Orthorhombic H2I3 from first principles

The starting structure is a calculated one from the Alexandria database (agm005530818).

How was it computed?
Our DFT code relaxed the cell in rVV10, with our DFT code's soft PAW datasets, plane waves to 420 eV, Gaussian smearing of 0.1 eV. That geometry also served for the hybrid HISS (our DFT code).

Computing times, on virtual CPUs of a shared AMD EPYC server
Method | k-points | One run
rVV10 (our DFT code) | 10×10×10 | 2.2 min on 2 CPUs
r2SCAN+D3(BJ) (VASP) | 10×10×10 | not given
HISS (our DFT code) | 10×10×10 | 2.5 min on 16 CPUs
One run is the wall time to compute the 10-atom cell from scratch, at fixed geometry with those k-points, plus any analysis of its bands, orbitals and charges, which differs between methods.

rVV10: This metal's phonons change too much with the k-mesh or smearing to give. The formation energy's elemental references include the I2 molecule. HISS tends to make a metal's bands too wide and its moments too large, so a GGA is often nearer to measurement. HISS is a doubly range-separated hybrid on PBE, with exact exchange only at middle range. The density of states is a broadened average over interpolated bands, and can be 20% or more from the value at the Fermi level itself. The geometry comes from the rVV10 functional, which tends to make lattice constants too large, by up to about 3%.

Where are the atoms?
The crystal is orthorhombic (Fdd2). Its primitive cell in POSCAR format:
H2I3
1.0
-3.0744 0 0
1.5372 0 7.766
1.5372 12.6496 0
H I
4 6
Direct
0.9903 0.0722 0.026
0.0819 0.0722 0.974
0.358 0.5722 0.526
0.2142 0.5722 0.474
0.7861 0.5722 0
0.0361 0.0722 0.5
0.4176 0.3028 0.7574
0.8853 0.3028 0.2426
0.8927 0.8028 0.2574
0.9101 0.8028 0.7426

What is known of its stability?
At 0 K, rVV10 finds a vibration that is very soft or unstable.

What does the calculation predict?
Formation energy (eV/atom): rVV10 gives −0.242
Volume per atom (Å³): rVV10 gives 30.20
Density of states at E_F (states/eV per atom): rVV10 gives 0.55, HISS gives 0.40

It has no band gap in rVV10, and the states at the Fermi level are mainly I p. It has none in HISS either. BEEF-vdW in the program VASP disagrees on the volume per atom, giving 33.85 Å³. Local-orbital LDA in the program SIESTA disagrees on the volume per atom, giving 27.84 Å³. Local-orbital LDA in the program CP2K has no result, as its relaxation didn't settle in 14 steps. The hybrid HSE06+D3(BJ) in our DFT code has no result, as it relaxes the crystal to another structure.